Computed properties of ZrSi4N5 (R-3m)

This crystal was built from ZrTi4N5 (R-3m; itself made from TiN by substitution) by replacing Ti by Si.

How was it computed?
The geometry is from PBE (VASP, 520 eV cutoff) under symmetry constraints. Values from the machine-learned potential MACE-MPA-0 follow a separate relaxation.

Computing times, on virtual CPUs of a shared server
Method | k-points | One run
PBE (VASP) | 14×14×14 | 2.6 min on 4 CPUs
r2SCAN (VASP) | 14×14×14 | 6.7 min on 4 CPUs
MACE-MPA-0 | n/a | under 1 s on 1 CPU
One run is the wall time to compute the 10-atom cell from scratch, at fixed geometry with those k-points, plus any analysis of its bands, orbitals and charges, which differs between methods.

The cell's proportions changed by 26% as it relaxed. A machine-learned potential finds that this structure, once disturbed, distorts and gains at least 367 meV per atom. The density of states is a broadened average over interpolated bands, and can be 20% or more from the value at the Fermi level itself.

Where are the atoms?
data_ZrSi4N5
_symmetry_space_group_name_H-M 'R-3m'
_symmetry_Int_Tables_number 166
_cell_length_a 2.865
_cell_length_b 2.865
_cell_length_c 44.149
_cell_angle_alpha 90
_cell_angle_beta 90
_cell_angle_gamma 120
loop_
_atom_site_label
_atom_site_fract_x
_atom_site_fract_y
_atom_site_fract_z
N1 0 0 0.1201
N2 0 0 0.2945
N3 0 0 0.5
Si1 0 0 0.1966
Si2 0 0 0.3958
Zr1 0 0 0

What is known of its stability?
At 0 K, MACE-MPA-0 finds it unstable against strain.

What does the calculation predict?
Property | Method and value
Formation energy (eV/atom) | PBE gives −0.260, MACE-MPA-0 gives −0.423
Volume per atom (Å³) | PBE gives 10.46, MACE-MPA-0 gives 11.34
Density of states at E_F (states/eV per atom) | PBE gives 0.24

It has no band gap in PBE, and the states at the Fermi level are mainly N p and Zr d.